InAlS3 (Cmc21)

The starting structure is a calculated one from the Alexandria database (agm002135299).

Method
Our DFT code relaxed the cell in r2SCAN+D3(BJ), with our DFT code's soft PAW datasets, plane waves to 500 eV, Gaussian smearing of 0.02 eV. A copy was also relaxed with the hybrid HSE06+D3(BJ) (our DFT code) and rVV10 (our DFT code).

Computing times, on virtual CPUs of a shared AMD EPYC server
Method | k-points | One run
r2SCAN+D3(BJ) (our DFT code) | 7×4×7 | 84 s on 1 CPU
r2SCAN+D3(BJ) (VASP) | 7×4×7 | not given
rVV10 (our DFT code) | 7×4×7 | 55 s on 1 CPU
r2SCAN (GPAW) | 7×4×7 | not given
DD-r2SCANH+SOC (our DFT code) | 4×3×4 | 3.6 min on 6 CPUs
HSE06+D3(BJ) (our DFT code) | 4×3×4 | 2.3 min on 1 CPU
One run is the wall time to compute the 10-atom cell from scratch, at fixed geometry with those k-points, plus any analysis of its bands, orbitals and charges, which differs between methods. One run of DD-r2SCANH+SOC (our DFT code) leaves out the run for its permittivity. Semilocal runs correct the energies, forces and stresses of HSE06+D3(BJ) (our DFT code) for a coarse k-mesh, and a single run's time leaves them out.

The formation energy's elemental references include the S8 molecule. HSE06+D3(BJ) (our DFT code): In tests on layered crystals, this functional made a layer's own lattice about 1% too small, and put the layers about 3% too close. The HSE06+D3(BJ) k-mesh is coarse, which can put its gap about 0.05 eV off.

Structure
The crystal is orthorhombic (Cmc21). Its primitive cell in fractional coordinates:
a, b, c = 3.76, 6.133, 9.807 Å; α, β, γ = 90°, 78.95°, 90°
Al 0.3857 0.5606 0.2286
Al 0.6143 0.0606 0.7714
S 0.065 0.2015 0.8701
S 0.935 0.7015 0.1299
S 0.2808 0.7392 0.4383
S 0.7192 0.2392 0.5617
S 0.3949 0.2 0.2102
S 0.6051 0.7 0.7898
In 0.1664 0.5001 0.6672
In 0.8336 0.0001 0.3328

Properties
Property | r2SCAN+D3(BJ) | HSE06+D3(BJ) | rVV10
Band gap (eV) | 2.53 | 3.12 | 1.56
Formation energy (eV/atom) | −1.089 | −1.063 | −0.952
Volume per atom (Å³) | 22.19 | 21.36 | 22.95
Bulk modulus (GPa) | n/a | 47 | 40
Harmonic-mean electron mass (m_e) | 0.365 | 0.338 | 0.240
Harmonic-mean hole mass (m_e) | n/a | 0.77 | n/a

In r2SCAN+D3(BJ) the gap is indirect; the valence edge is mainly S p; the conduction edge is mainly In s and S p.

Stability
At 0 K, r2SCAN+D3(BJ) finds no imaginary vibration at the zone centre.